Relaxed structures: GaAl5P4As2

The amount of C in GaAl5P4As2 was varied, by putting it in place of one P atom (site 1 of 4) in cells of 36, 24 and 12 atoms. In each cell the atoms and the lattice relaxed.

C substituting for P (site 1 of 4) in GaAl5P4As2 (Cm), 8.33% C, relaxed in r2SCAN (VASP):
36
Lattice="2.4085 0.6489 -8.9022 -5.4621 -7.4546 -0.0059 -8.4677 3.702 -0.0059" pbc="T T T"
Al -7.681 -2.35 -8.604
Al -1.358 1.909 -8.598
Al -0.314 -2.079 -8.431
Al -3.042 -4.828 -7.843
Al -4.054 -1.073 -7.843
Al -5.069 2.623 -7.837
P -9.759 -2.655 -7.35
P -2.34 -2.625 -7.316
P -3.308 1.13 -7.344
P -5.142 -5.35 -6.852
P -6.132 -1.676 -6.852
P -7.124 2.07 -6.812
Al -5.816 -3.561 -5.455
Al -6.792 0.151 -5.48
Al 0.667 0.193 -5.474
Al -9.436 -2.561 -5.01
Al -1.954 -2.521 -5
Al -2.982 1.21 -5.004
P -8.794 -0.385 -4.352
P -7.812 -4.099 -4.268
P -1.334 -0.349 -4.346
As -4.036 -3.082 -3.878
As -11.498 -3.145 -3.835
As -5.058 0.68 -3.829
Al -3.726 -4.991 -2.437
Al -4.727 -1.275 -2.437
Al -5.476 2.514 -2.211
Ga -8.543 -0.303 -2.008
Ga -1.076 -0.294 -2.002
Ga -7.855 -4.11 -1.839
As -7.733 1.906 -1.355
As -5.854 -5.509 -1.346
As -6.827 -1.896 -1.346
C -9.553 -4.568 -0.838
P -10.514 -0.897 -0.848
P -3.077 -0.77 -0.842

C substituting for P (site 1 of 4) in GaAl5P4As2 (Cm), 8.33% C, relaxed in PBEsol (VASP):
36
Lattice="2.3958 0.6454 -8.8944 -5.4484 -7.4539 -0.0129 -8.4555 3.7083 -0.0129" pbc="T T T"
Al -7.669 -2.35 -8.612
Al -1.361 1.913 -8.6
Al -0.319 -2.081 -8.434
Al -3.042 -4.833 -7.84
Al -4.056 -1.07 -7.84
Al -5.072 2.625 -7.834
P -9.742 -2.651 -7.362
P -2.345 -2.627 -7.321
P -3.305 1.132 -7.349
P -5.146 -5.353 -6.854
P -6.136 -1.677 -6.854
P -7.129 2.07 -6.811
Al -5.812 -3.561 -5.457
Al -6.789 0.151 -5.482
Al 0.657 0.193 -5.469
Al -9.417 -2.56 -5.022
Al -1.942 -2.518 -5.009
Al -2.978 1.216 -5.009
P -7.8 -4.097 -4.257
P -8.786 -0.386 -4.348
P -1.34 -0.347 -4.335
As -4.025 -3.08 -3.885
As -11.48 -3.147 -3.843
As -5.057 0.688 -3.83
Al -3.716 -4.99 -2.44
Al -4.718 -1.272 -2.44
Al -5.466 2.518 -2.209
Ga -8.528 -0.299 -2.012
Ga -1.073 -0.292 -1.999
Ga -7.84 -4.107 -1.842
As -5.852 -5.505 -1.353
As -6.823 -1.9 -1.353
As -7.728 1.909 -1.365
P -10.492 -0.895 -0.853
C -9.527 -4.562 -0.849
P -3.071 -0.763 -0.84

C substituting for P (site 1 of 4) in GaAl5P4As2 (Cm), 12.5% C, relaxed in r2SCAN (VASP):
24
Lattice="6.4606 3.7154 0.0117 -1.9805 7.3583 0.0051 -1.4113 -4.3206 8.8704" pbc="T T T"
Al 2.836 4.452 0.316
Al 1.731 8.615 0.316
Al -0.03 1.966 1.094
Al -0.952 5.669 1.057
P 1.76 0.502 1.557
P 0.772 4.131 1.553
P 3.41 8.828 2.035
P 4.363 5.109 2.083
Al 4.751 3.229 3.445
Al 3.685 6.939 3.434
Al 2.076 0.554 3.89
Al 1.097 4.256 3.882
P 2.737 2.707 4.553
P 1.72 6.392 4.636
As -0.996 3.755 5.023
As 0.031 -0.051 5.077
Al -0.645 1.828 6.437
Al 0.568 -1.836 6.7
Ga 2.965 2.756 6.886
Ga 1.675 6.389 7.051
As 3.694 5 7.537
As 4.768 1.231 7.556
C 1.969 -1.434 8.048
P 0.997 2.247 8.054

C substituting for P (site 1 of 4) in GaAl5P4As2 (Cm), 12.5% C, relaxed in PBEsol (VASP):
24
Lattice="6.4565 3.7106 0.0164 -1.9785 7.3475 0.0054 -1.4052 -4.3127 8.8656" pbc="T T T"
Al 2.839 4.442 0.312
Al 1.734 8.607 0.312
Al -0.038 1.96 1.1
Al -0.948 5.661 1.06
P 0.778 4.124 1.545
P 1.766 0.505 1.552
P 3.405 8.813 2.033
P 4.348 5.098 2.088
Al 3.679 6.93 3.438
Al 4.747 3.221 3.45
Al 2.078 0.554 3.885
Al 1.108 4.254 3.873
P 2.736 2.703 4.565
P 1.722 6.385 4.651
As -0.991 3.761 5.012
As 0.035 -0.058 5.076
Al -0.636 1.832 6.434
Al 0.575 -1.835 6.706
Ga 2.966 2.755 6.893
Ga 1.676 6.382 7.052
As 3.692 5.002 7.536
As 4.767 1.225 7.554
C 1.982 -1.429 8.041
P 1.002 2.245 8.061

C substituting for P (site 1 of 4) in GaAl5P4As2 (Cm), 25% C, relaxed in r2SCAN (VASP):
12
Lattice="0.9535 -3.5395 0 6.4715 3.6416 -0.006 -2.4167 -0.6511 8.8466" pbc="T T T"
Al 3.784 1.019 0.128
Al 0.959 -1.64 1.097
P 1.817 0.489 1.507
P 5.336 1.437 1.982
Al 5.642 -0.378 3.417
Al 2.08 0.56 3.835
P 3.703 -0.901 4.626
As 0.02 0.005 5
Al 0.524 -1.757 6.687
Ga 3.611 -0.925 7.021
As 4.716 1.27 7.527
C 1.937 -1.376 8.002

C substituting for P (site 1 of 4) in GaAl5P4As2 (Cm), 25% C, relaxed in PBEsol (VASP):
12
Lattice="0.9497 -3.5254 0 6.4734 3.6345 -0.0052 -2.4158 -0.6508 8.8448" pbc="T T T"
Al 3.788 1.02 0.114
Al 0.947 -1.635 1.109
P 1.828 0.493 1.494
P 5.318 1.433 1.976
Al 5.631 -0.374 3.422
Al 2.085 0.562 3.824
P 3.703 -0.893 4.647
As 0.021 0.006 4.99
Al 0.528 -1.748 6.688
Ga 3.61 -0.918 7.029
As 4.719 1.271 7.528
C 1.944 -1.367 8.002
